Relaxed structures: Zn2PBr

A uniaxial stress strained a sheet of Zn2PBr along a shortest lattice vector. Positive strain is tensile. The atoms and the rest of the lattice relaxed, so that the only stress is the imposed one.

A sheet of Zn2PBr, -1.5% uniaxial strain along a shortest lattice vector, relaxed in PBEsol (VASP):
4
Lattice="-1.9498 -3.4532 0 3.8996 0 0 0 0 16.682" pbc="T T F"
Br 0 -2.314 6.502
Zn 1.95 -1.169 7.813
Zn 0 -2.298 10.138
P 1.95 -1.126 10.062

A sheet of Zn2PBr, -0.75% uniaxial strain along a shortest lattice vector, relaxed in PBEsol (VASP):
4
Lattice="-1.9646 -3.4408 0 3.9293 0 0 0 0 16.682" pbc="T T F"
Br 0 -2.299 6.505
Zn 1.965 -1.155 7.813
Zn 0 -2.293 10.135
P 1.965 -1.135 10.062

A sheet of Zn2PBr, +0.75% uniaxial strain along a shortest lattice vector, relaxed in PBEsol (VASP):
4
Lattice="-1.9943 -3.4166 0 3.9887 0 0 0 0 16.682" pbc="T T F"
Br 0 -2.274 6.511
Zn 1.994 -1.134 7.812
Zn 0 -2.277 10.131
P 1.994 -1.149 10.061

A sheet of Zn2PBr, +1.5% uniaxial strain along a shortest lattice vector, relaxed in PBEsol (VASP):
4
Lattice="-2.0092 -3.4045 0 4.0184 0 0 0 0 16.682" pbc="T T F"
Br 0 -2.26 6.514
Zn 2.009 -1.12 7.812
Zn 0 -2.272 10.129
P 2.009 -1.158 10.061

A sheet of Zn2PBr, +1.5% uniaxial strain along a shortest lattice vector, other dimensions held, relaxed in PBEsol (VASP):
4
Lattice="-2.0092 -3.4286 0 4.0184 0 0 0 0 16.682" pbc="T T F"
Br 0 -2.28 6.519
Zn 2.009 -1.132 7.811
Zn 0 -2.287 10.125
P 2.009 -1.158 10.06
